Relaxed structures: Zn3GaO4

In Zn3GaO4, one Ga atom in 4 was replaced by Al, Co or Pb. All runs used one cell of 32 atoms, in which the atoms and the lattice relaxed.

Zn3GaO4 (I-42m), relaxed in r2SCAN+rVV10:
{"group": "I-42m", "cell": {"a": 4.583, "c": 9.151}, "sites": [["Ga", "2b", 0, 0, 0.5], ["O", "8i", 0.2383, 0.2383, 0.38], ["Zn", "2a", 0, 0, 0], ["Zn", "4d", 0, 0.5, 0.25]]}

Zn3GaO4 (I-42m), relaxed in HSE06:
{"group": "I-42m", "cell": {"a": 4.614, "c": 9.211}, "sites": [["Ga", "2b", 0, 0, 0.5], ["O", "8i", 0.2371, 0.2371, 0.3804], ["Zn", "2a", 0, 0, 0], ["Zn", "4d", 0, 0.5, 0.25]]}

Al substituting for Ga in Zn3GaO4 (I-42m), 1 in 4, relaxed in r2SCAN:
{"group": "I-4m2", "cell": {"a": 6.488, "c": 18.294}, "sites": [["Al", "2a", 0, 0, 0], ["Ga", "2b", 0, 0, 0.5], ["Ga", "2c", 0, 0.5, 0.25], ["Ga", "2d", 0, 0.5, 0.75], ["O", "8i", 0, 0.2257, 0.9432], ["O", "8i", 0, 0.2402, 0.4406], ["O", "8i", 0, 0.261, 0.1899], ["O", "8i", 0, 0.2632, 0.6888], ["Zn", "4e", 0, 0, 0.251], ["Zn", "4f", 0, 0.5, 0.5012], ["Zn", "16j", 0.2487, 0.249, 0.8758]]}

Al substituting for Ga in Zn3GaO4 (I-42m), 1 in 4, relaxed in PBEsol:
{"group": "I-4m2", "cell": {"a": 6.481, "c": 18.282}, "sites": [["Al", "2a", 0, 0, 0], ["Ga", "2b", 0, 0, 0.5], ["Ga", "2c", 0, 0.5, 0.25], ["Ga", "2d", 0, 0.5, 0.75], ["O", "8i", 0, 0.2273, 0.943], ["O", "8i", 0, 0.2412, 0.4402], ["O", "8i", 0, 0.2594, 0.1897], ["O", "8i", 0, 0.2622, 0.6884], ["Zn", "4e", 0, 0, 0.2512], ["Zn", "4f", 0, 0.5, 0.501], ["Zn", "16j", 0.2486, 0.2487, 0.8758]]}

Al substituting for Ga in Zn3GaO4 (I-42m), 1 in 4, relaxed in r2SCAN+rVV10:
{"group": "I-4m2", "cell": {"a": 6.468, "c": 18.238}, "sites": [["Al", "2a", 0, 0, 0], ["Ga", "2b", 0, 0, 0.5], ["Ga", "2c", 0, 0.5, 0.25], ["Ga", "2d", 0, 0.5, 0.75], ["O", "8i", 0, 0.2259, 0.9431], ["O", "8i", 0, 0.2406, 0.4405], ["O", "8i", 0, 0.2607, 0.1898], ["O", "8i", 0, 0.263, 0.6888], ["Zn", "4e", 0, 0, 0.251], ["Zn", "4f", 0, 0.5, 0.5014], ["Zn", "16j", 0.2487, 0.249, 0.8758]]}

Al substituting for Ga in Zn3GaO4 (I-42m), 1 in 4, relaxed in HSE06:
{"group": "I-4m2", "cell": {"a": 6.511, "c": 18.354}, "sites": [["Al", "2a", 0, 0, 0], ["Ga", "2b", 0, 0, 0.5], ["Ga", "2c", 0, 0.5, 0.25], ["Ga", "2d", 0, 0.5, 0.75], ["O", "8i", 0, 0.2251, 0.9433], ["O", "8i", 0, 0.2393, 0.4407], ["O", "8i", 0, 0.262, 0.19], ["O", "8i", 0, 0.2641, 0.6889], ["Zn", "4e", 0, 0, 0.251], ["Zn", "4f", 0, 0.5, 0.501], ["Zn", "16j", 0.2487, 0.2489, 0.8758]]}

Co substituting for Ga in Zn3GaO4 (I-42m), 1 in 4, spin-polarized, relaxed in r2SCAN:
{"group": "I-4m2", "cell": {"a": 6.487, "c": 18.302}, "sites": [["Co", "2a", 0, 0, 0], ["Ga", "2b", 0, 0, 0.5], ["Ga", "2c", 0, 0.5, 0.25], ["Ga", "2d", 0, 0.5, 0.75], ["O", "8i", 0, 0.2387, 0.4402], ["O", "8i", 0, 0.2485, 0.9367], ["O", "8i", 0, 0.2607, 0.6909], ["O", "8i", 0, 0.2623, 0.1899], ["Zn", "4e", 0, 0, 0.2495], ["Zn", "4f", 0, 0.5, 0.5018], ["Zn", "16j", 0.2489, 0.2503, 0.8756]]}

Co substituting for Ga in Zn3GaO4 (I-42m), 1 in 4, spin-polarized, relaxed in PBEsol:
{"group": "I-4m2", "cell": {"a": 6.475, "c": 18.274}, "sites": [["Co", "2a", 0, 0, 0], ["Ga", "2b", 0, 0, 0.5], ["Ga", "2c", 0, 0.5, 0.25], ["Ga", "2d", 0, 0.5, 0.75], ["O", "8i", 0, 0.2402, 0.4399], ["O", "8i", 0, 0.2473, 0.937], ["O", "8i", 0, 0.2592, 0.6907], ["O", "8i", 0, 0.2615, 0.1895], ["Zn", "4e", 0, 0, 0.2493], ["Zn", "4f", 0, 0.5, 0.5022], ["Zn", "16j", 0.2482, 0.2504, 0.8759]]}

Co substituting for Ga in Zn3GaO4 (I-42m), 1 in 4, spin-polarized, relaxed in r2SCAN+rVV10:
{"group": "I-4m2", "cell": {"a": 6.467, "c": 18.243}, "sites": [["Co", "2a", 0, 0, 0], ["Ga", "2b", 0, 0, 0.5], ["Ga", "2c", 0, 0.5, 0.25], ["Ga", "2d", 0, 0.5, 0.75], ["O", "8i", 0, 0.2389, 0.4401], ["O", "8i", 0, 0.2485, 0.9367], ["O", "8i", 0, 0.2604, 0.6909], ["O", "8i", 0, 0.2621, 0.1899], ["Zn", "4e", 0, 0, 0.2495], ["Zn", "4f", 0, 0.5, 0.5017], ["Zn", "16j", 0.2489, 0.2503, 0.8756]]}

Co substituting for Ga in Zn3GaO4 (I-42m), 1 in 4, spin-polarized, relaxed in HSE06:
{"group": "I-4m2", "cell": {"a": 6.512, "c": 18.376}, "sites": [["Co", "2a", 0, 0, 0], ["Ga", "2b", 0, 0, 0.5], ["Ga", "2c", 0, 0.5, 0.25], ["Ga", "2d", 0, 0.5, 0.75], ["O", "8i", 0, 0.2381, 0.4404], ["O", "8i", 0, 0.2481, 0.9365], ["O", "8i", 0, 0.2619, 0.6911], ["O", "8i", 0, 0.2627, 0.1902], ["Zn", "4e", 0, 0, 0.2498], ["Zn", "4f", 0, 0.5, 0.5022], ["Zn", "16j", 0.2492, 0.2504, 0.8755]]}

Pb substituting for Ga in Zn3GaO4 (I-42m), 1 in 4, relaxed in r2SCAN:
{"group": "I-4m2", "cell": {"a": 6.566, "c": 18.532}, "sites": [["Ga", "2b", 0, 0, 0.5], ["Ga", "2c", 0, 0.5, 0.25], ["Ga", "2d", 0, 0.5, 0.75], ["O", "8i", 0, 0.2407, 0.4412], ["O", "8i", 0, 0.2538, 0.6967], ["O", "8i", 0, 0.2666, 0.1895], ["O", "8i", 0, 0.2817, 0.9209], ["Pb", "2a", 0, 0, 0], ["Zn", "4e", 0, 0, 0.2438], ["Zn", "4f", 0, 0.5, 0.5056], ["Zn", "16j", 0.2393, 0.242, 0.3715]]}

Pb substituting for Ga in Zn3GaO4 (I-42m), 1 in 4, relaxed in PBEsol:
{"group": "I-4m2", "cell": {"a": 6.558, "c": 18.512}, "sites": [["Ga", "2b", 0, 0, 0.5], ["Ga", "2c", 0, 0.5, 0.25], ["Ga", "2d", 0, 0.5, 0.75], ["O", "8i", 0, 0.2422, 0.4408], ["O", "8i", 0, 0.253, 0.6961], ["O", "8i", 0, 0.2653, 0.1892], ["O", "8i", 0, 0.2816, 0.9216], ["Pb", "2a", 0, 0, 0], ["Zn", "4e", 0, 0, 0.244], ["Zn", "4f", 0, 0.5, 0.505], ["Zn", "16j", 0.2397, 0.2422, 0.3716]]}

Pb substituting for Ga in Zn3GaO4 (I-42m), 1 in 4, relaxed in r2SCAN+rVV10:
{"group": "I-4m2", "cell": {"a": 6.545, "c": 18.459}, "sites": [["Ga", "2b", 0, 0, 0.5], ["Ga", "2c", 0, 0.5, 0.25], ["Ga", "2d", 0, 0.5, 0.75], ["O", "8i", 0, 0.2412, 0.4413], ["O", "8i", 0, 0.2534, 0.6967], ["O", "8i", 0, 0.2666, 0.1894], ["O", "8i", 0, 0.2819, 0.9207], ["Pb", "2a", 0, 0, 0], ["Zn", "4e", 0, 0, 0.2435], ["Zn", "4f", 0, 0.5, 0.5055], ["Zn", "16j", 0.2388, 0.2419, 0.3715]]}

Pb substituting for Ga in Zn3GaO4 (I-42m), 1 in 4, relaxed in HSE06:
{"group": "I-4m2", "cell": {"a": 6.588, "c": 18.609}, "sites": [["Ga", "2b", 0, 0, 0.5], ["Ga", "2c", 0, 0.5, 0.25], ["Ga", "2d", 0, 0.5, 0.75], ["O", "8i", 0, 0.2397, 0.4412], ["O", "8i", 0, 0.2554, 0.6966], ["O", "8i", 0, 0.2666, 0.19], ["O", "8i", 0, 0.2802, 0.9215], ["Pb", "2a", 0, 0, 0], ["Zn", "4e", 0, 0, 0.2446], ["Zn", "4f", 0, 0.5, 0.5057], ["Zn", "16j", 0.24, 0.2423, 0.3715]]}
